Relaxed structures: Mg3ZnO4

The amount of N in Mg3ZnO4 was varied, by putting it in place of one O atom (site 1 of 8) in cells of 48 and 16 atoms. In each cell the atoms and the lattice relaxed.

Mg3ZnO4 (R3m), relaxed in r2SCAN (VASP):
{"group": "R3m", "cell": {"a": 2.968, "c": 59.489}, "sites": [["Mg", "3a", 0, 0, 0.0002], ["Mg", "3a", 0, 0, 0.0842], ["Mg", "3a", 0, 0, 0.3755], ["Mg", "3a", 0, 0, 0.6248], ["Mg", "3a", 0, 0, 0.7915], ["Mg", "3a", 0, 0, 0.9161], ["O", "3a", 0, 0, 0.1448], ["O", "3a", 0, 0, 0.2698], ["O", "3a", 0, 0, 0.3132], ["O", "3a", 0, 0, 0.4378], ["O", "3a", 0, 0, 0.5629], ["O", "3a", 0, 0, 0.6871], ["O", "3a", 0, 0, 0.7305], ["O", "3a", 0, 0, 0.8538], ["Zn", "3a", 0, 0, 0.2082], ["Zn", "3a", 0, 0, 0.4994]]}

Mg3ZnO4 (R3m), relaxed in PBEsol (VASP):
{"group": "R3m", "cell": {"a": 2.976, "c": 59.587}, "sites": [["Mg", "3a", 0, 0, 0.0001], ["Mg", "3a", 0, 0, 0.0843], ["Mg", "3a", 0, 0, 0.3755], ["Mg", "3a", 0, 0, 0.6247], ["Mg", "3a", 0, 0, 0.7917], ["Mg", "3a", 0, 0, 0.916], ["O", "3a", 0, 0, 0.145], ["O", "3a", 0, 0, 0.2697], ["O", "3a", 0, 0, 0.3131], ["O", "3a", 0, 0, 0.438], ["O", "3a", 0, 0, 0.5627], ["O", "3a", 0, 0, 0.6871], ["O", "3a", 0, 0, 0.7306], ["O", "3a", 0, 0, 0.8538], ["Zn", "3a", 0, 0, 0.2082], ["Zn", "3a", 0, 0, 0.4995]]}

N substituting for O (site 1 of 8) in Mg3ZnO4 (R3m), 4.17% N, spin-polarized, relaxed in r2SCAN (VASP):
48
Lattice="-4.4492 -2.5688 0.0013 0.0001 -5.1377 0.0006 1.4788 0.8538 19.8716" pbc="T T T"
O -1.484 -4.281 1.197
O -2.966 -1.713 1.197
O 0 -1.713 1.196
Mg -2.966 -3.425 2.489
Mg 0 -3.425 2.488
Mg -1.483 -0.856 2.488
O -1.48 -4.282 3.78
O -2.967 -1.713 3.78
O 0.001 -1.709 3.779
Mg -2.965 -5.137 4.989
Mg -1.481 -2.568 4.989
Mg 0.002 0.001 4.989
O -2.947 -3.434 6.173
O 0.002 -3.404 6.172
O -1.499 -0.865 6.172
Zn -1.456 -4.295 7.456
Zn -2.988 -1.725 7.456
Zn 0.002 -1.683 7.455
O -2.965 -5.14 8.713
O -1.484 -2.566 8.713
N 0 0 8.715
Zn -0.001 -3.452 9.972
Zn -2.99 -3.412 9.972
Zn -1.466 -0.847 9.971
O -1.506 -4.275 11.255
O -2.954 -1.705 11.257
O -0.006 -1.736 11.254
Mg -2.971 -5.14 12.44
Mg -1.488 -2.572 12.44
Mg -0.006 -0.003 12.437
O -2.973 -3.427 13.652
O -0.005 -3.43 13.652
O -1.486 -0.858 13.652
Mg -1.488 -4.284 14.863
Mg -2.971 -1.715 14.863
Mg -0.005 -1.715 14.862
O -2.971 -5.14 16.071
O -1.488 -2.572 16.07
O -0.005 -0.003 16.071
Mg -2.971 -3.428 17.362
Mg -0.005 -3.428 17.362
Mg -1.488 -0.859 17.362
O -2.971 -5.141 18.654
O -1.488 -2.572 18.654
O -0.005 -0.003 18.654
Mg -1.488 -4.284 19.862
Mg -0.005 -1.715 19.861
Mg 1.478 0.853 19.86

N substituting for O (site 1 of 8) in Mg3ZnO4 (R3m), 4.17% N, spin-polarized, relaxed in PBEsol (VASP):
48
Lattice="-4.4602 -2.5751 -0.0004 0 -5.1502 -0.0002 1.4879 0.8591 19.899" pbc="T T T"
O -1.488 -4.292 1.202
O -2.974 -1.717 1.202
O -0.001 -1.717 1.203
Mg -2.974 -3.433 2.498
Mg 0 -3.434 2.498
Mg -1.486 -0.858 2.498
O -1.483 -4.292 3.792
O -2.975 -1.717 3.792
O 0.001 -1.713 3.793
Mg -2.972 -5.15 5.006
Mg -1.486 -2.575 5.006
Mg 0.001 0.001 5.008
O -2.953 -3.444 6.193
O 0.001 -3.411 6.193
O -1.505 -0.869 6.193
Zn -1.46 -4.306 7.474
Zn -2.998 -1.731 7.474
Zn 0.001 -1.687 7.474
O -2.972 -5.15 8.725
O -1.486 -2.574 8.725
N 0.001 0 8.724
Zn 0.001 -3.463 9.976
Zn -2.999 -3.418 9.976
Zn -1.46 -0.843 9.976
O -1.505 -4.28 11.257
O -2.954 -1.705 11.257
O 0.001 -1.738 11.257
Mg -2.973 -5.15 12.443
Mg -1.486 -2.575 12.444
Mg 0.001 0 12.442
O -2.975 -3.432 13.66
O 0.001 -3.436 13.66
O -1.484 -0.857 13.66
Mg -1.486 -4.292 14.875
Mg -2.973 -1.717 14.875
Mg 0 -1.716 14.875
O -2.973 -5.15 16.086
O -1.486 -2.575 16.087
O 0 0 16.088
Mg -2.973 -3.433 17.382
Mg 0.001 -3.433 17.382
Mg -1.486 -0.858 17.382
O -2.972 -5.15 18.677
O -1.486 -2.574 18.677
O 0.001 0.001 18.678
Mg -1.486 -4.291 19.889
Mg 0.001 -1.716 19.889
Mg 1.487 0.859 19.89

N substituting for O (site 1 of 8) in Mg3ZnO4 (R3m), 12.5% N, relaxed in r2SCAN (VASP):
16
Lattice="1.4786 2.5611 0 -1.4786 2.5611 0 0 -1.7074 19.9571" pbc="T T T"
O 0 3.415 1.193
Mg 0 1.707 2.484
O 0 3.415 3.775
Mg 0 0 4.985
O 0 1.707 6.171
Zn 0 3.415 7.476
N 0 0 8.749
Zn 0 1.707 10.021
O 0 3.415 11.328
Mg 0 0 12.515
O 0 1.707 13.729
Mg 0 3.415 14.941
O 0 0 16.15
Mg 0 1.707 17.442
O 0 0 18.733
Mg 0 3.415 19.942

N substituting for O (site 1 of 8) in Mg3ZnO4 (R3m), 12.5% N, relaxed in PBEsol (VASP):
16
Lattice="1.4821 2.567 0 -1.4821 2.567 0 0 -1.7113 19.9865" pbc="T T T"
O 0 3.423 1.2
Mg 0 1.711 2.495
O 0 3.423 3.79
Mg 0 0 5.006
O 0 1.711 6.195
Zn 0 3.423 7.501
N 0 0 8.763
Zn 0 1.711 10.025
O 0 3.423 11.33
Mg 0 0 12.52
O 0 1.711 13.739
Mg 0 3.423 14.955
O 0 0 16.169
Mg 0 1.711 17.464
O 0 0 18.759
Mg 0 3.423 19.973
